Relaxed structures: Y3TaO7

Biaxial strain was applied to Y3TaO7 in the (010) plane. Positive strain is tensile. The atoms and the rest of the lattice relaxed, so that the only stress is the imposed one.

Y3TaO7 (Cmcm), -1% biaxial strain in the (010) plane, relaxed in r2SCAN (VASP):
{"group": "Cmcm", "cell": {"a": 7.336, "b": 10.568, "c": 7.397}, "sites": [["O", "4c", 0, 0.1287, 0.25], ["O", "4c", 0, 0.1377, 0.75], ["O", "4c", 0, 0.4324, 0.75], ["O", "16h", 0.1979, 0.3757, 0.0327], ["Ta", "4b", 0, 0.5, 0], ["Y", "4a", 0, 0, 0], ["Y", "8g", 0.233, 0.2669, 0.75]]}

Y3TaO7 (Cmcm), -1% biaxial strain in the (010) plane, relaxed in PBEsol (VASP):
{"group": "Cmcm", "cell": {"a": 7.284, "b": 10.508, "c": 7.363}, "sites": [["O", "4c", 0, 0.1288, 0.25], ["O", "4c", 0, 0.1371, 0.75], ["O", "4c", 0, 0.4305, 0.75], ["O", "16h", 0.1994, 0.3755, 0.033], ["Ta", "4b", 0, 0.5, 0], ["Y", "4a", 0, 0, 0], ["Y", "8g", 0.2325, 0.2675, 0.75]]}

Y3TaO7 (Cmcm), -2% biaxial strain in the (010) plane, relaxed in r2SCAN (VASP):
{"group": "Cmcm", "cell": {"a": 7.262, "b": 10.643, "c": 7.322}, "sites": [["O", "4c", 0, 0.1284, 0.25], ["O", "4c", 0, 0.1375, 0.75], ["O", "4c", 0, 0.4308, 0.75], ["O", "16h", 0.1986, 0.3761, 0.0334], ["Ta", "4b", 0, 0.5, 0], ["Y", "4a", 0, 0, 0], ["Y", "8g", 0.233, 0.2669, 0.75]]}

Y3TaO7 (Cmcm), -2% biaxial strain in the (010) plane, relaxed in PBEsol (VASP):
{"group": "Cmcm", "cell": {"a": 7.211, "b": 10.585, "c": 7.288}, "sites": [["O", "4c", 0, 0.1283, 0.25], ["O", "4c", 0, 0.1369, 0.75], ["O", "4c", 0, 0.4289, 0.75], ["O", "16h", 0.2001, 0.3759, 0.0336], ["Ta", "4b", 0, 0.5, 0], ["Y", "4a", 0, 0, 0], ["Y", "8g", 0.2325, 0.2675, 0.75]]}

Y3TaO7 (Cmcm), -3% biaxial strain in the (010) plane, relaxed in r2SCAN (VASP):
{"group": "Cmcm", "cell": {"a": 7.187, "b": 10.72, "c": 7.247}, "sites": [["O", "4c", 0, 0.128, 0.25], ["O", "4c", 0, 0.1374, 0.75], ["O", "4c", 0, 0.4292, 0.75], ["O", "16h", 0.1993, 0.3765, 0.0341], ["Ta", "4b", 0, 0.5, 0], ["Y", "4a", 0, 0, 0], ["Y", "8g", 0.2331, 0.2669, 0.75]]}

Y3TaO7 (Cmcm), -3% biaxial strain in the (010) plane, relaxed in PBEsol (VASP):
{"group": "Cmcm", "cell": {"a": 7.137, "b": 10.662, "c": 7.214}, "sites": [["O", "4c", 0, 0.1279, 0.25], ["O", "4c", 0, 0.1367, 0.75], ["O", "4c", 0, 0.4273, 0.75], ["O", "16h", 0.2008, 0.3763, 0.0343], ["Ta", "4b", 0, 0.5, 0], ["Y", "4a", 0, 0, 0], ["Y", "8g", 0.2326, 0.2674, 0.75]]}

Y3TaO7 (Cmcm), -3% biaxial strain in the (010) plane, other dimensions held, relaxed in r2SCAN (VASP):
{"group": "Cmcm", "cell": {"a": 7.187, "b": 10.495, "c": 7.247}, "sites": [["O", "4c", 0, 0.1291, 0.25], ["O", "4c", 0, 0.1364, 0.75], ["O", "4c", 0, 0.429, 0.75], ["O", "16h", 0.2002, 0.3759, 0.0338], ["Ta", "4b", 0, 0.5, 0], ["Y", "4a", 0, 0, 0], ["Y", "8g", 0.2327, 0.2676, 0.75]]}

Y3TaO7 (Cmcm), -3% biaxial strain in the (010) plane, other dimensions held, relaxed in PBEsol (VASP):
{"group": "Cmcm", "cell": {"a": 7.137, "b": 10.433, "c": 7.214}, "sites": [["O", "4c", 0, 0.1291, 0.25], ["O", "4c", 0, 0.1357, 0.75], ["O", "4c", 0, 0.4272, 0.75], ["O", "16h", 0.2018, 0.3757, 0.0339], ["Ta", "4b", 0, 0.5, 0], ["Y", "4a", 0, 0, 0], ["Y", "8g", 0.2323, 0.2681, 0.75]]}
